Relaxed structures: NbWTe4

A uniaxial stress strained NbWTe4 along [1-100]. Positive strain is tensile. The atoms and the rest of the lattice relaxed, so that the only stress is the imposed one.

NbWTe4 (P-6m2), +2% uniaxial strain along [1-100], relaxed in rev-vdW-DF2 (VASP):
{"group": "Amm2", "cell": {"a": 13.818, "b": 3.583, "c": 6.362}, "sites": [["Nb", "2a", 0, 0, 0.0001], ["Te", "4c", 0.1342, 0, 0.6689], ["Te", "4c", 0.3708, 0, 0.9978], ["W", "2b", 0.5, 0, 0.6664]]}

NbWTe4 (P-6m2), +3% uniaxial strain along [1-100], relaxed in rev-vdW-DF2 (VASP):
{"group": "Amm2", "cell": {"a": 13.792, "b": 3.574, "c": 6.424}, "sites": [["Nb", "2a", 0, 0, 0.0003], ["Te", "4c", 0.1341, 0, 0.6701], ["Te", "4c", 0.3709, 0, 0.9967], ["W", "2b", 0.5, 0, 0.6662]]}

NbWTe4 (P-6m2), +3% uniaxial strain along [1-100], other dimensions held, relaxed in rev-vdW-DF2 (VASP):
{"group": "Amm2", "cell": {"a": 13.887, "b": 3.601, "c": 6.424}, "sites": [["Nb", "2a", 0, 0, 0], ["Te", "4c", 0.133, 0, 0.6691], ["Te", "4c", 0.372, 0, 0.9976], ["W", "2b", 0.5, 0, 0.6665]]}
